Relaxed structures: YInO3

In YInO3, one Y atom in 6 (site 2 of 2) was replaced by Ca, Cd or Pb. All runs used one cell of 30 atoms, in which the atoms and the lattice relaxed.

Ca substituting for Y (site 2 of 2) in YInO3 (P63cm), 1 in 6, spin-polarized, relaxed in r2SCAN (VASP):
30
Lattice="6.3153 0 0 -3.1577 5.4692 0 0 0 12.2776" pbc="T T T"
Ca 0 3.646 0.319
Y 3.158 1.823 0.381
O 1.907 0.045 1.178
O 5.324 1.629 1.178
O 2.243 3.796 1.178
O 3.158 1.823 2.966
O 0 3.646 3.031
In -1.047 1.823 3.255
In 2.102 3.651 3.255
In -1.056 5.464 3.255
O 0 0 3.681
O 2.275 0.009 5.35
O 5.17 1.965 5.35
O 2.028 3.495 5.35
Y 0 0 6.086
Y 3.158 1.823 6.501
Y 0 3.646 6.49
O 0.96 1.687 7.281
O -2.177 3.795 7.281
O 1.217 5.457 7.281
O 3.158 1.823 8.987
O 0 3.646 9.055
In 4.208 0.006 9.386
In 1.059 1.822 9.386
In 4.206 3.641 9.386
O 0 0 9.734
O 4.074 0.081 11.45
O 1.191 1.9 11.45
O 4.208 3.488 11.45
Y 0 0 12.222

Ca substituting for Y (site 2 of 2) in YInO3 (P63cm), 1 in 6, spin-polarized, relaxed in PBEsol (VASP):
30
Lattice="6.2938 0 0 -3.1469 5.4506 0 0 0 12.2172" pbc="T T T"
Ca 0 3.634 0.326
Y 3.147 1.817 0.388
O 1.896 0.045 1.163
O 5.307 1.619 1.163
O 2.238 3.787 1.163
O 3.147 1.817 2.927
O 0 3.634 2.988
In -1.043 1.816 3.241
In 2.095 3.64 3.241
In -1.053 5.445 3.241
O 0 0 3.684
O 2.271 0.008 5.333
O 5.151 1.963 5.333
O 2.018 3.48 5.333
Y 0 0 6.058
Y 3.147 1.817 6.472
Y 0 3.634 6.465
O 0.956 1.678 7.238
O -2.172 3.784 7.238
O 1.216 5.44 7.238
O 3.147 1.817 8.921
O 0 3.634 8.984
In 4.193 0.007 9.343
In 1.056 1.816 9.343
In 4.192 3.628 9.343
O 0 0 9.709
O 4.055 0.08 11.405
O 1.189 1.899 11.405
O 4.197 3.471 11.405
Y 0 0 12.16

Cd substituting for Y (site 2 of 2) in YInO3 (P63cm), 1 in 6, spin-polarized, relaxed in r2SCAN (VASP):
30
Lattice="6.2875 0 0 -3.1437 5.4451 0 0 0 12.3232" pbc="T T T"
Cd 0 3.63 0.249
Y 3.144 1.815 0.41
O -0.932 1.684 1.163
O 2.151 3.795 1.163
O -1.219 5.411 1.163
O 3.144 1.815 2.892
O 0 3.63 3.215
In -1.041 1.824 3.267
In 2.084 3.631 3.267
In -1.043 5.435 3.267
O 0 0 3.648
O 2.251 0.045 5.365
O 5.123 1.928 5.365
O 2.057 3.473 5.365
Y 0 0 6.097
Y 3.144 1.815 6.543
Y 0 3.63 6.463
O 0.942 1.687 7.315
O -2.154 3.786 7.315
O 1.212 5.418 7.315
O 3.144 1.815 9.054
O 0 3.63 9.114
In 1.046 1.82 9.413
In -2.09 3.629 9.413
In 1.044 5.441 9.413
O 0 0 9.818
O 4.031 0.067 11.501
O 1.186 1.921 11.501
O 4.214 3.458 11.501
Y 0 0 12.257

Cd substituting for Y (site 2 of 2) in YInO3 (P63cm), 1 in 6, spin-polarized, relaxed in PBEsol (VASP):
30
Lattice="6.2703 0 0 -3.1351 5.4302 0 0 0 12.2589" pbc="T T T"
Cd 0 3.62 0.262
Y 3.135 1.81 0.412
O -0.933 1.671 1.15
O 2.155 3.786 1.15
O -1.221 5.403 1.15
O 3.135 1.81 2.864
O 0 3.62 3.174
In -1.039 1.818 3.252
In 2.08 3.622 3.252
In -1.042 5.421 3.252
O 0 0 3.653
O 2.249 0.04 5.348
O 5.111 1.927 5.348
O 2.046 3.463 5.348
Y 0 0 6.067
Y 0 3.62 6.443
Y 3.135 1.81 6.51
O 0.941 1.678 7.268
O -2.153 3.776 7.268
O 1.211 5.407 7.268
O 3.135 1.81 8.983
O 0 3.62 9.026
In 1.044 1.816 9.366
In -2.085 3.618 9.366
In 1.041 5.427 9.366
O 0 0 9.784
O 4.017 0.067 11.45
O 1.184 1.918 11.45
O 4.204 3.446 11.45
Y 0 0 12.192

Pb substituting for Y (site 2 of 2) in YInO3 (P63cm), 1 in 6, spin-polarized, relaxed in r2SCAN (VASP):
30
Lattice="6.3061 0 0 -3.153 5.4612 0 0 0 12.3714" pbc="T T T"
Pb 0 3.641 0.313
Y 3.153 1.82 0.418
O 1.898 0.024 1.192
O 5.337 1.632 1.192
O 2.225 3.806 1.192
O 3.153 1.82 2.937
O 0 3.641 3.077
In -1.049 1.821 3.301
In 2.101 3.642 3.301
In -1.052 5.459 3.301
O 0 0 3.697
O 2.275 0.019 5.39
O 5.152 1.961 5.39
O 2.032 3.481 5.39
Y 0 0 6.127
Y 0 3.641 6.532
Y 3.153 1.82 6.56
O 0.951 1.684 7.337
O -2.17 3.796 7.337
O 1.219 5.442 7.337
O 3.153 1.82 9.069
O 0 3.641 9.148
In 4.204 0.005 9.436
In 1.055 1.818 9.436
In 4.199 3.638 9.436
O 0 0 9.839
O 4.055 0.083 11.528
O 1.198 1.908 11.528
O 4.207 3.47 11.528
Y 0 0 12.283

Pb substituting for Y (site 2 of 2) in YInO3 (P63cm), 1 in 6, spin-polarized, relaxed in PBEsol (VASP):
30
Lattice="6.2884 0 0 -3.1442 5.4459 0 0 0 12.311" pbc="T T T"
Pb 0 3.631 0.334
Y 3.144 1.815 0.423
O 1.887 0.03 1.18
O 5.319 1.619 1.18
O 2.227 3.797 1.18
O 3.144 1.815 2.904
O 0 3.631 3.014
In -1.046 1.815 3.288
In 2.096 3.632 3.288
In -1.05 5.445 3.288
O 0 0 3.701
O 2.274 0.014 5.373
O 5.139 1.963 5.373
O 2.019 3.469 5.373
Y 0 0 6.099
Y 3.144 1.815 6.531
Y 0 3.631 6.516
O 0.95 1.674 7.293
O -2.169 3.786 7.293
O 1.219 5.432 7.293
O 3.144 1.815 9.005
O 0 3.631 9.065
In 4.192 0.005 9.392
In 1.053 1.813 9.392
In 4.188 3.628 9.392
O 0 0 9.811
O 4.039 0.08 11.482
O 1.194 1.908 11.482
O 4.2 3.458 11.482
Y 0 0 12.22
